Trigonal In8As7Sb from first principles

The starting structure is that of InAs (Pa-3), with 1/8 of the As replaced by Sb in one ordered arrangement.

We optimised the atoms and lattice with plane-wave PBEsol in VASP, keeping the symmetry. For comparison we relaxed it with the machine-learned potential SevenNet-0, r2SCAN (VASP) and MS-B86bl (VASP).

Computing times, on virtual CPUs of a shared AMD EPYC server
Method | k-points | One run
PBEsol (VASP) | 3×3×3 | 3.8 min on 1 CPU
r2SCAN (VASP) | 3×3×3 | 2.9 min on 2 CPUs
MS-B86bl (VASP) | 3×3×3 | 4 min on 2 CPUs
SevenNet-0 | n/a | under 1 s on 1 CPU
One run is the wall time to compute the 16-atom cell from scratch, at fixed geometry with those k-points, plus any analysis of its bands, orbitals and charges, which differs between methods.

MS-B86bl is a meta-GGA “made simple”, meant for molecules on metals.

The crystal is trigonal (R3). Its primitive cell in fractional coordinates:
a, b, c = 7.491, 7.491, 7.491 Å; α, β, γ = 90.18°, 90.18°, 90.18°
As 0.1425 0.3612 0.6356
As 0.3612 0.6356 0.1425
As 0.6356 0.1425 0.3612
As 0.8645 0.629 0.3669
As 0.629 0.3669 0.8645
As 0.3669 0.8645 0.629
As 0.1345 0.1345 0.1345
In 0.3396 0.1542 0.8386
In 0.1542 0.8386 0.3396
In 0.8386 0.3396 0.1542
In 0.656 0.656 0.656
In 0.6531 0.8361 0.1783
In 0.8361 0.1783 0.6531
In 0.1783 0.6531 0.8361
In 0.3383 0.3383 0.3383
Sb 0.8715 0.8715 0.8715

Method | Formation energy (eV/atom) | Volume per atom (Å³) | Bulk modulus (GPa)
PBEsol | −0.088 | 26.27 | n/a
SevenNet-0 | −0.120 | 27.70 | 45
r2SCAN | −0.249 | 26.82 | n/a
MS-B86bl | n/a | 27.07 | n/a

It has no band gap in PBEsol. The tight-binding model GFN1-xTB has no result, as it failed a test of convergence.

At 0 K, SevenNet-0 finds no imaginary vibration at the zone centre.